Relaxed structures: ZnSiO3

One point defect at a time was put into ZnSiO3: O vacancy (2-fold site); Si vacancy; H interstitial. The perfect cell has 40 atoms. Its lattice was held, and the atoms relaxed.

A neutral O vacancy (2-fold site) in ZnSiO3 (R32), 40-atom cell, relaxed in r2SCAN (VASP):
{"group": "C2", "cell": {"a": 10.219, "b": 9.818, "c": 7.086, "beta": 93.18}, "sites": [["O", "2a", 0, 0.1352, 0], ["O", "2a", 0, 0.6356, 0], ["O", "2b", 0, 0.8171, 0.5], ["O", "4c", 0.0647, 0.4348, 0.1375], ["O", "4c", 0.0666, 0.9341, 0.1352], ["O", "4c", 0.0902, 0.0928, 0.6814], ["O", "4c", 0.0991, 0.5936, 0.6891], ["O", "4c", 0.1604, 0.8421, 0.8189], ["O", "4c", 0.1648, 0.3395, 0.8262], ["O", "4c", 0.1754, 0.1916, 0.3706], ["O", "4c", 0.1791, 0.6726, 0.3685], ["O", "4c", 0.2406, 0.8837, 0.4919], ["O", "4c", 0.2493, 0.0706, 0.9978], ["Si", "4c", 0.1014, 0.0006, 0.9002], ["Si", "4c", 0.102, 0.5025, 0.9024], ["Si", "4c", 0.1474, 0.7507, 0.6012], ["Si", "4c", 0.1616, 0.2481, 0.6112], ["Zn", "4c", 0.1, 0.4793, 0.4084], ["Zn", "4c", 0.1095, 0.0073, 0.3873], ["Zn", "4c", 0.1317, 0.7499, 0.1209], ["Zn", "4c", 0.1395, 0.2521, 0.1092]]}

A neutral O vacancy (2-fold site) in ZnSiO3 (R32), 40-atom cell, relaxed in PBEsol (VASP):
{"group": "C2", "cell": {"a": 10.234, "b": 9.833, "c": 7.096, "beta": 93.18}, "sites": [["O", "2a", 0, 0.1354, 0], ["O", "2a", 0, 0.6359, 0], ["O", "2b", 0, 0.8181, 0.5], ["O", "4c", 0.0647, 0.4348, 0.1379], ["O", "4c", 0.0668, 0.9339, 0.1354], ["O", "4c", 0.0897, 0.0923, 0.6806], ["O", "4c", 0.0985, 0.593, 0.688], ["O", "4c", 0.1608, 0.8417, 0.8196], ["O", "4c", 0.165, 0.3393, 0.827], ["O", "4c", 0.1753, 0.1913, 0.3699], ["O", "4c", 0.1791, 0.6724, 0.3687], ["O", "4c", 0.2411, 0.8841, 0.4919], ["O", "4c", 0.2494, 0.0715, 0.9978], ["Si", "4c", 0.1016, 0.0005, 0.9001], ["Si", "4c", 0.1022, 0.5025, 0.9023], ["Si", "4c", 0.1476, 0.7506, 0.6014], ["Si", "4c", 0.1606, 0.2483, 0.6111], ["Zn", "4c", 0.0999, 0.4796, 0.4081], ["Zn", "4c", 0.1096, 0.0071, 0.3872], ["Zn", "4c", 0.1311, 0.7497, 0.1223], ["Zn", "4c", 0.1396, 0.2524, 0.109]]}

A neutral Si vacancy in ZnSiO3 (R32), 40-atom cell, spin-polarized, relaxed in r2SCAN (VASP):
{"group": "R3", "cell": {"a": 9.818, "c": 12.754}, "sites": [["O", "9b", 0.0079, 0.8117, 0.1721], ["O", "9b", 0.0086, 0.8332, 0.5013], ["O", "9b", 0.0144, 0.15, 0.9823], ["O", "9b", 0.0239, 0.3449, 0.1594], ["O", "9b", 0.0378, 0.1983, 0.329], ["O", "9b", 0.0409, 0.6938, 0.3408], ["O", "9b", 0.1551, 0.4664, 0.3331], ["O", "9b", 0.1723, 0.138, 0.8353], ["Si", "3a", 0, 0, 0.9022], ["Si", "9b", 0.0018, 0.4944, 0.0999], ["Si", "9b", 0.1683, 0.8242, 0.2306], ["Zn", "3a", 0, 0, 0.3938], ["Zn", "3a", 0, 0, 0.627], ["Zn", "9b", 0.1646, 0.8156, 0.9456], ["Zn", "9b", 0.1795, 0.3645, 0.7293]]}

A neutral H interstitial in ZnSiO3 (R32), 40-atom cell, relaxed in r2SCAN (VASP):
41
Lattice="4.9089 2.8342 -4.2514 0 5.6684 4.2514 4.9089 -2.8342 4.2514" pbc="T T T"
Si 4.867 2.86 -2.984
O 6.421 2.994 -2.136
H 5.555 2.204 -0.828
Zn 7.525 1.394 -0.682
Zn 2.438 1.456 -0.581
Zn 4.876 5.629 -0.597
O 5.635 1.409 -0.25
O 3.142 3.134 0.034
O 8.013 3.125 0.018
O 6.011 4.206 0.03
O 5.566 7.348 0
O 3.647 0.08 0.053
Zn 4.857 2.864 1.097
Si 2.431 4.252 1.302
Si 7.338 4.255 1.31
Si 4.822 -0.066 1.43
O 6.404 0.211 2.093
O 8.883 1.301 2.121
O 1.764 2.835 2.146
O 8.918 4.359 2.131
O 6.451 5.54 2.126
O 4.192 7.091 2.098
O 3.983 1.261 2.169
O 6.678 2.861 2.166
O 3.975 4.42 2.189
Si 2.415 1.432 3.004
Si 7.338 1.444 2.989
Si 4.907 5.7 2.957
Zn 4.925 2.911 3.832
O 5.524 -1.688 4.237
O 6.029 1.397 4.274
O 3.077 2.573 4.279
O 7.979 2.575 4.281
O 5.597 4.695 4.322
O 8.497 5.61 4.264
Zn 2.433 4.287 4.931
Zn 4.884 0.005 5.049
Zn 7.356 4.252 5.09
O 6.441 2.704 6.382
O 4.194 4.186 6.391
Si 4.917 2.763 7.235

A neutral H interstitial in ZnSiO3 (R32), 40-atom cell, relaxed in PBEsol (VASP):
41
Lattice="4.9164 2.8385 -4.2578 0 5.677 4.2578 4.9164 -2.8385 4.2578" pbc="T T T"
Si 4.864 2.859 -2.985
O 6.416 2.988 -2.117
H 5.638 2.215 -0.892
Zn 7.548 1.398 -0.648
Zn 2.437 1.453 -0.604
Zn 4.887 5.639 -0.61
O 5.644 1.417 -0.26
O 3.137 3.13 0.033
O 8.028 3.135 0.025
O 6.019 4.219 0.037
O 5.578 7.355 0.008
O 3.645 0.083 0.056
Zn 4.865 2.859 1.067
Si 2.439 4.256 1.309
Si 7.348 4.266 1.321
Si 4.825 -0.061 1.433
O 6.416 0.206 2.096
O 8.892 1.31 2.122
O 8.938 4.356 2.138
O 6.468 5.56 2.136
O 4.177 7.096 2.101
O 3.992 1.28 2.178
O 1.753 2.84 2.152
O 6.67 2.869 2.178
O 3.99 4.407 2.198
Si 2.418 1.442 3.016
Si 7.346 1.444 2.995
Si 4.915 5.712 2.964
Zn 4.926 2.914 3.811
O 5.533 -1.692 4.248
O 6.032 1.409 4.284
O 3.085 2.586 4.289
O 8 2.575 4.288
O 5.598 4.692 4.329
O 8.506 5.608 4.27
Zn 2.436 4.295 4.959
Zn 4.9 0.006 5.055
Zn 7.356 4.247 5.078
O 6.463 2.718 6.398
O 4.188 4.195 6.408
Si 4.926 2.767 7.245
